Relaxed structures: ScNbSe2Te2

In a sheet of ScNbSe2Te2, every Nb atom was replaced by Sb or Ta. Each began in the structure of ScNbSe2Te2, and the atoms and the in-plane lattice relaxed within its symmetry.

A sheet of ScSbSe2Te2, relaxed in PBE (Quantum ESPRESSO):
6
Lattice="3.8069 0 0 0 6.9874 0 0 0 16.7538" pbc="T T F"
Te 1.903 1.982 6.494
Se 0 5.61 6.827
Sc 0 0.819 8.377
Sb 1.903 4.313 8.377
Se 0 3.016 9.927
Te 1.903 6.644 10.26

A sheet of ScTaSe2Te2, relaxed in PBE (Quantum ESPRESSO):
6
Lattice="3.6935 0 0 0 6.6464 0 0 0 16.7675" pbc="T T F"
Te 1.847 1.992 6.521
Se 0 5.184 6.881
Sc 0 0.779 8.384
Ta 1.847 4.102 8.384
Se 0 3.021 9.886
Te 1.847 6.213 10.247
